Ti3GaB (Cmcm)

Ti3GaB was built from Ti3GaC (Cmcm) by replacing C by B.

The DFT code relaxed the cell in r2SCAN, with the DFT code's soft PAW datasets, plane waves to 500 eV, Gaussian smearing of 0.1 eV. A copy was also relaxed with the hybrid HSE06, PBEsol and the machine-learned potential PET-OMAD-S.

Computing times, on virtual CPUs of a shared AMD EPYC server
Method | k-points | One run
r2SCAN | 10×10×4 | 94 s on 1 CPU
PBEsol | 10×10×4 | 54 s on 1 CPU
r2SCAN+SOC | 10×10×4 | 2.9 min on 12 CPUs
HSE12 | 10×10×4 | 70 s on 8 CPUs
HSE06 | 10×10×4 | 66 s on 8 CPUs
PET-OMAD-S | n/a | under 1 s on 1 CPU
One run is the wall time to compute the 10-atom cell from scratch, at fixed geometry with those k-points, plus any analysis of its bands, orbitals and charges, which differs between methods.

HSE06 tends to make a metal's bands too wide and its moments too large, so a GGA is often nearer to measurement. The density of states is a broadened average over interpolated bands, and can be 20% or more from the value at the Fermi level itself.

The crystal is orthorhombic (Cmcm). Its primitive cell in extended XYZ format, in Å:
10
Lattice="0 1.6238 -5.2656 0 1.6238 5.2656 8.6322 0 0" pbc="T T T"
B 0 0 0
B 4.316 0 0
Ti 2.158 1.624 -4.814
Ti 6.474 1.624 4.814
Ti 0.347 1.624 -1.417
Ti 8.285 1.624 1.417
Ti 4.663 1.624 1.417
Ti 3.969 1.624 -1.417
Ga 2.158 1.624 2.687
Ga 6.474 1.624 -2.687

Property | r2SCAN | HSE06 | PBEsol | PET-OMAD-S
Formation energy (eV/atom) | −0.515 | −0.525 | −0.478 | −0.486
Volume per atom (Å³) | 14.76 | 14.68 | 14.40 | 14.47
Bulk modulus (GPa) | n/a | 140 | 136 | 126
Density of states within 0.4 eV of E_F (states/eV per atom) | 0.71 | 0.49 | 0.79 | n/a
Shear modulus (GPa) | n/a | 98 | 78 | 77
Debye temperature from elasticity (K) | n/a | 592 | 529 | 524

It has no band gap in r2SCAN, and the states at the Fermi level are mainly Ti d. It has none in HSE12 or HSE06 either.

At 0 K, r2SCAN finds no imaginary vibration at the zone centre.